Mn2CoGe (P4/mmm)

This crystal was modelled from Fe2CoGe (P4/mmm) by replacing Fe by Mn.

How was it computed?
PBEsol: plane-wave DFT (VASP), gave the structure
HSE06: hybrid DFT (our DFT code), relaxed for itself

Computing times, on virtual CPUs of a shared AMD EPYC server
Method | k-points | One run
PBEsol (VASP) | 11×11×11 | not given
HSE06 (our DFT code) | 9×9×9 | 32 s on 8 CPUs
HSE03 (our DFT code) | 9×9×9 | 32 s on 8 CPUs
RPA@PBEsol (VASP) | n/a | not given
PBEsol+DMFT (w2dynamics) | 18×18×18 | not given
One run is the wall time to compute the 4-atom cell from scratch, at fixed geometry with those k-points, plus any analysis of its bands, orbitals and charges, which differs between methods. The RPA's time for a cell covers about twenty starts of its program, on the primitive cell and several k-meshes, which count as one run. DMFT's k-points and times are for primitive cells, which can have fewer atoms, and one run covers its bands and all the iterations of its loop.

The formation energy's elemental references include antiferromagnetic fcc Mn. The anisotropy is the energy with the spins across an axis, as a mean over such directions, less that with them along it. Here that axis is the crystal's main axis of symmetry. It is the spin-orbit part alone, with no dipolar or shape energy, for a perfectly ordered crystal at 0 K, from the magnetic force theorem on a finer k-mesh than the one listed (in the first method, 18×18×18). In tests on 17 metals, PBEsol gave the measured sign for 16, but came within a factor of two for only 10. HSE06 tends to make a metal's bands too wide and its moments too large, so a GGA is often nearer to measurement. Bulk Mn2CoGe was computed with parallel spins. At its relaxed geometry under PBEsol, the lower of two antiparallel starts ends about 45 meV per magnetic atom higher, and no other order was tried.

Where are the atoms?
The crystal is tetragonal (P4/mmm). Its primitive cell in extended XYZ format, in Å:
4
Lattice="3.5758 0 0 0 3.5758 0 0 0 3.6168" pbc="T T T"
Mn 0 1.788 1.808
Mn 1.788 0 1.808
Co 0 0 0
Ge 1.788 1.788 0

What is known of its stability?
At 0 K, PBEsol finds no imaginary vibration at the zone centre. The RPA's numerical error is about 5 meV per atom in a crystal with a clear gap and 15 in one without (40 in a magnetic metal), or at times three times that, so it doesn't resolve smaller differences. Its formation energies count from magnetic elements whose own energies can be 0.1 to 0.2 eV per atom off. In RPA@PBEsol (VASP), at the PBEsol geometry and so with some strain energy, this crystal's formation energy from the elements is −0.122 eV/atom.

What does the calculation predict?
Property | PBEsol | HSE06
Formation energy (eV/atom) | −0.134 | n/a
Spin moment per atom (μB) | 1.29 | 2.57
Volume per atom (Å³) | 11.56 | n/a
Magnetocrystalline anisotropy (positive for an easy axis), in meV/atom | 0.099 | n/a

It has no band gap in PBEsol, and the states at the Fermi level are mainly Mn d and Co d. It has none in HSE06 or HSE03 either. In our DFT code, PBEsol gives a magnetocrystalline anisotropy (positive for an easy axis) of 0.074 meV/atom. r2SCAN in our DFT code has no result, as it relaxes the crystal to another structure. Dynamical mean-field theory (PBEsol+DMFT in w2dynamics; U = 7.3 eV and J = 0.88 eV on Co d; U = 6 eV and J = 0.76 eV on Mn d) describes the paramagnet at 600 K. Such results depend on U and J. The paramagnet is a bad metal, in which d electrons of Mn scatter too strongly to form quasiparticles, so it has no mass enhancement. It has unscreened d moments of up to 2.4 μB.

What has been measured?
A sample of this composition has been made, with a cell that fits F-43m (Liu et al., 2008).